Crystal record: PdNi3Sn3 (Cm)

This crystal was built from AuNi3Sn3 (Cm; itself made from Ni3Sn4 by substitution) by replacing Au by Pd.

r2SCAN: meta-GGA DFT (our DFT code), gave the structure
HSE06: hybrid DFT (our DFT code), at the r2SCAN geometry
PBEsol: plane-wave DFT (our DFT code), relaxed for itself
PET-OMat-S: machine-learned potential, relaxed for itself

Computing times, on virtual CPUs of a shared AMD EPYC server
Method | k-points | One run
r2SCAN (our DFT code) | 10×10×8 | 2.5 min on 2 CPUs
r2SCAN (VASP) | 10×10×8 | not given
PBEsol (our DFT code) | 10×10×8 | 2.9 min on 1 CPU
r2SCAN (our DFT code, second run) | 10×10×8 | 2.7 min on 1 CPU
HISS (our DFT code) | 8×8×7 | 1.7 min on 8 CPUs
HSE06 (our DFT code) | 8×8×7 | 1.8 min on 8 CPUs
PET-OMat-S | n/a | under 1 s on 1 CPU
PBEsol+DMFT (w2dynamics) | 10×8×10 | not given
One run is the wall time to compute the 7-atom cell from scratch, at fixed geometry with those k-points, plus any analysis of its bands, orbitals and charges, which differs between methods. DMFT's k-points and times are for primitive cells, which can have fewer atoms, and one run covers its bands and all the iterations of its loop.

The properties listed below are for a state with no moment on Ni. HSE06 tends to make a metal's bands too wide and its moments too large, so a GGA is often nearer to measurement. The density of states is a broadened average over interpolated bands, and can be 20% or more from the value at the Fermi level itself.

The crystal is monoclinic (Cm). Its primitive cell in POSCAR format:
PdNi3Sn3
1.0
5.9595 -1.9711 -0.3403
5.9595 1.9711 -0.3403
-1.5949 0 5.0861
Ni Sn Pd
3 3 1
Direct
0.0022 0.0022 0.0465
0.2214 0.2214 0.3285
0.8014 0.8014 0.6423
0.4409 0.4409 0.7237
0.5807 0.5807 0.3631
0.7984 0.7984 0.1189
0.155 0.155 0.777

At 0 K, PET-OMat-S finds no imaginary vibration in a supercell of 56 atoms.

Property | Method and value
Formation energy (eV/atom) | r2SCAN gives −0.159, PBEsol gives −0.245, PET-OMat-S gives −0.210
Volume per atom (Å³) | r2SCAN gives 16.76, PBEsol gives 16.46, PET-OMat-S gives 17.18
Bulk modulus (GPa) | PET-OMat-S gives 109
Density of states at E_F (states/eV per atom) | r2SCAN gives 0.52, HSE06 gives 0.38, PBEsol gives 0.55

It has no band gap in r2SCAN. It has none in HISS or HSE06 either. Dynamical mean-field theory (PBEsol+DMFT in w2dynamics; U = 8.5 eV and J = 0.93 eV on Ni d; U = 5.1 eV and J = 0.7 eV on Pd d) describes the paramagnet at 600 K. Such results depend on U and J. The paramagnet is a Fermi liquid. It has a mass enhancement of 1.2 and no large unscreened d moment.